Ti5Pt (Cmmm)

The starting structure is a calculated one from the Alexandria database (agm001192557).

r2SCAN: meta-GGA DFT (VASP), gave the structure
PBEsol: plane-wave DFT (VASP), relaxed for itself
PET-MAD-S 1.6: machine-learned potential, relaxed for itself
WC: all-electron DFT with the Wu-Cohen GGA (FLEUR), at the r2SCAN geometry

Computing times, on virtual CPUs of a shared Intel Xeon server
Method | k-points | One run
r2SCAN (VASP) | 10×10×12 | not given
r2SCAN (GPAW) | 10×10×12 | 8.2 min on 8 CPUs
PBEsol (VASP) | 10×10×12 | not given
WC (FLEUR) | 10×10×12 | not given
v2-sregTM (VASP) | 10×10×12 | not given
PET-MAD-S 1.6 | n/a | under 1 s on 1 CPU
One run is the wall time to compute the 6-atom cell from scratch, at fixed geometry with those k-points, plus any analysis of its bands, orbitals and charges, which differs between methods.

The density of states is a broadened average over interpolated bands, and can be 20% or more from the value at the Fermi level itself. The k-mesh alone can make changes of about 3% in the density of states, so its trend here is hardly resolved.

The crystal is orthorhombic (Cmmm). Its primitive cell in extended XYZ format, in Å:
6
Lattice="-6.8826 0 2.1816 6.8826 0 2.1816 0 3.2809 0" pbc="T T T"
Ti 0 0 0
Ti -2.166 0 2.182
Ti 2.166 0 2.182
Ti -4.438 1.64 2.182
Ti 4.438 1.64 2.182
Pt 0 1.64 2.182

Formation energy (eV/atom): r2SCAN gives −0.376, PBEsol gives −0.362, PET-MAD-S 1.6 gives −0.378
Volume per atom (Å³): r2SCAN gives 16.42, PBEsol gives 15.87, PET-MAD-S 1.6 gives 16.57
Bulk modulus (GPa): PET-MAD-S 1.6 gives 122
Density of states at E_F (states/eV per atom): r2SCAN gives 1.17, PBEsol gives 1.30, WC gives 1.30

It has no band gap in r2SCAN, and the states at the Fermi level are mainly Ti d. The force field MEAM has no result, as it relaxes the parent to another structure.

At 0 K, PET-MAD-S 1.6 finds no imaginary vibration in a supercell of 24 atoms.